Relaxed structures: Ba2CuO3

In Ba2CuO3, one Cu atom in 5 was replaced by Ru or Re. All runs used one cell of 30 atoms, in which the atoms and the lattice relaxed.

Ru substituting for Cu in Ba2CuO3 (Immm), 1 in 5, spin-polarized, relaxed in r2SCAN:
{"group": "C2/m", "cell": {"a": 12.143, "b": 13.035, "c": 8.683, "beta": 130.53}, "sites": [["Ba", "4g", 0, 0.3573, 0], ["Ba", "8j", 0.1042, 0.146, 0.4085], ["Ba", "8j", 0.1958, 0.3541, 0.7988], ["Cu", "4i", 0.0898, 0.5, 0.386], ["Cu", "4i", 0.1944, 0, 0.7953], ["O", "2c", 0, 0, 0.5], ["O", "4g", 0, 0.1509, 0], ["O", "4i", 0.116, 0.5, 0.9236], ["O", "4i", 0.1832, 0, 0.2737], ["O", "8j", 0.0976, 0.354, 0.3972], ["O", "8j", 0.1951, 0.1486, 0.7942], ["Ru", "2a", 0, 0, 0]]}

Ru substituting for Cu in Ba2CuO3 (Immm), 1 in 5, spin-polarized, relaxed in PBEsol:
{"group": "C2/m", "cell": {"a": 12.025, "b": 12.899, "c": 8.597, "beta": 130.57}, "sites": [["Ba", "4g", 0, 0.3574, 0], ["Ba", "8j", 0.1039, 0.1461, 0.4082], ["Ba", "8j", 0.196, 0.3541, 0.7989], ["Cu", "4i", 0.0909, 0.5, 0.388], ["Cu", "4i", 0.1942, 0, 0.7958], ["O", "2c", 0, 0, 0.5], ["O", "4g", 0, 0.1514, 0], ["O", "4i", 0.1154, 0.5, 0.9227], ["O", "4i", 0.1843, 0, 0.2755], ["O", "8j", 0.0976, 0.3531, 0.3973], ["O", "8j", 0.1954, 0.1496, 0.7946], ["Ru", "2a", 0, 0, 0]]}

Re substituting for Cu in Ba2CuO3 (Immm), 1 in 5, spin-polarized, relaxed in r2SCAN:
{"group": "C2/m", "cell": {"a": 12.209, "b": 12.994, "c": 8.73, "beta": 129.82}, "sites": [["Ba", "4g", 0, 0.3598, 0], ["Ba", "8j", 0.1062, 0.149, 0.4166], ["Ba", "8j", 0.1911, 0.3553, 0.801], ["Cu", "4i", 0.0911, 0.5, 0.3911], ["Cu", "4i", 0.1872, 0, 0.7873], ["O", "2c", 0, 0, 0.5], ["O", "4g", 0, 0.1498, 0], ["O", "4i", 0.1256, 0.5, 0.945], ["O", "4i", 0.1648, 0, 0.2558], ["O", "8j", 0.0998, 0.3551, 0.4028], ["O", "8j", 0.187, 0.1538, 0.7867], ["Re", "2a", 0, 0, 0]]}

Re substituting for Cu in Ba2CuO3 (Immm), 1 in 5, spin-polarized, relaxed in PBEsol:
{"group": "C2/m", "cell": {"a": 12.089, "b": 12.887, "c": 8.648, "beta": 130.11}, "sites": [["Ba", "4g", 0, 0.3594, 0], ["Ba", "8j", 0.1055, 0.1494, 0.417], ["Ba", "8j", 0.1927, 0.3555, 0.801], ["Cu", "4i", 0.0883, 0.5, 0.3926], ["Cu", "4i", 0.1884, 0, 0.7905], ["O", "2c", 0, 0, 0.5], ["O", "4g", 0, 0.1505, 0], ["O", "4i", 0.1212, 0.5, 0.9388], ["O", "4i", 0.1619, 0, 0.265], ["O", "8j", 0.0987, 0.3542, 0.4046], ["O", "8j", 0.189, 0.1539, 0.7896], ["Re", "2a", 0, 0, 0]]}
